Computed properties of Hf2Nb3CrN6 (P3m1)

The starting structure is that of NbN (Fm-3m), with 1/6 of the Nb replaced by Cr and 1/3 of the Nb replaced by Hf in one ordered arrangement.

How was it computed?
Our DFT code relaxed the cell in PBEsol, with our DFT code's soft PAW datasets, plane waves to 420 eV, Gaussian smearing of 0.1 eV. That geometry also served for the hybrid HSE06 (our DFT code). A copy was also relaxed with the machine-learned potential MACE-MPA-0.

Computing times, on virtual CPUs of a shared AMD EPYC server
Method | k-points | One run
PBEsol (our DFT code) | 11×11×2 | 98 s on 1 CPU
r2SCAN (our DFT code) | 11×11×2 | 73 s on 1 CPU
OFR2 (VASP) | 11×11×2 | not given
HSE06 (our DFT code) | 10×10×2 | 59 s on 8 CPUs
MACE-MPA-0 | n/a | under 1 s on 1 CPU
PBEsol+DMFT (w2dynamics) | 12×12×2 | not given
One run is the wall time to compute the 12-atom cell from scratch, at fixed geometry with those k-points, plus any analysis of its bands, orbitals and charges, which differs between methods. DMFT's k-points and times are for primitive cells, which can have fewer atoms, and one run covers its bands and all the iterations of its loop.

A machine-learned potential finds that this structure, once disturbed, distorts and gains at least 16 meV per atom. HSE06 tends to make a metal's bands too wide and its moments too large, so a GGA is often nearer to measurement. Bulk Hf2Nb3CrN6 was computed with parallel spins. At its relaxed geometry under PBEsol, the lower of two antiparallel starts ends within 15 meV per magnetic atom, so the true order is left open.

Where are the atoms?
Trigonal, P3m1 (No. 156), with a = 3.106 Å, c = 14.994 Å
N 1a (0, 0, 0.9938), 1b (1/3, 2/3, 0.1689), 1c (2/3, 1/3, 0.3447), 1a (0, 0, 0.5147), 1b (1/3, 2/3, 0.6557), 1c (2/3, 1/3, 0.8219)
Cr 1c (2/3, 1/3, 0.5859)
Nb 1b (1/3, 2/3, 0.4284), 1a (0, 0, 0.7400), 1b (1/3, 2/3, 0.9076)
Hf 1c (2/3, 1/3, 0.0798), 1a (0, 0, 0.2587)

What does the calculation predict?
Formation energy (eV/atom): PBEsol gives −1.282, MACE-MPA-0 gives −1.166
Spin moment per atom (μB): PBEsol gives 0.15, HSE06 gives 0.16
Volume per atom (Å³): PBEsol gives 10.44, MACE-MPA-0 gives 10.81
Bulk modulus (GPa): MACE-MPA-0 gives 282

It has no band gap in PBEsol. It has none in HSE06 either. Dynamical mean-field theory (PBEsol+DMFT in w2dynamics; U = 5.7 eV and J = 0.7 eV on Cr d; U = 3.1 eV and J = 0.48 eV on Nb d; a static U of 6 eV on N p) describes the paramagnet at 600 K. Such results depend on U and J, and some true Mott insulators stay metals. The paramagnet is a bad metal, in which d electrons of Cr scatter too strongly to form quasiparticles, so it has no mass enhancement. It has unscreened d moments of up to 1.9 μB.

What is known of its stability?
At 0 K, MACE-MPA-0 finds it unstable, with imaginary vibration in a supercell of 48 atoms (down to 98i cm⁻¹).